Computed properties of Mg2Cu2Si3 (C2/m)

This crystal was derived from Mg2Ni2Si3 (C2/m) by replacing Ni by Cu.

Method
Structure relaxed by r2SCAN in the program VASP. Relaxed separately: PBEsol (VASP) and the machine-learned potential PET-OMat-S.

Computing times, on virtual CPUs of a shared Intel Xeon server
Method | k-points | One run
r2SCAN (VASP) | 12×12×7 | 4.5 min on 12 CPUs
PBEsol (VASP) | 12×12×7 | 2.7 min on 2 CPUs
mBEEF (VASP) | 12×12×7 | 8.7 min on 6 CPUs
PET-OMat-S | n/a | under 1 s on 1 CPU
One run is the wall time to compute the 7-atom cell from scratch, at fixed geometry with those k-points, plus any analysis of its bands, orbitals and charges, which differs between methods.

The density of states is a broadened average over interpolated bands, and can be 20% or more from the value at the Fermi level itself.

Properties
Property | r2SCAN | PBEsol | PET-OMat-S
Formation energy (eV/atom) | 0.010 | −0.067 | −0.003
Volume per atom (Å³) | 15.07 | 15.02 | 15.47
Bulk modulus (GPa) | n/a | n/a | 81
Density of states at E_F (states/eV per atom) | 0.26 | 0.28 | n/a

It has no band gap in r2SCAN, and the states at the Fermi level are mainly Cu d and Si p.

Stability
At 0 K, PET-OMat-S finds no imaginary vibration in a supercell of 56 atoms.

Structure
The crystal is monoclinic (C2/m). Its primitive cell in extended XYZ format, in Å:
7
Lattice="4.8274 -1.9495 -0.0178 4.8274 1.9495 -0.0178 -3.0116 0 5.6172" pbc="T T T"
Mg 2.734 0 1.156
Mg 3.909 0 4.426
Si 0 0 0
Si -0.349 0 2.518
Si 6.992 0 3.063
Cu 1.18 0 4.333
Cu 5.463 0 1.249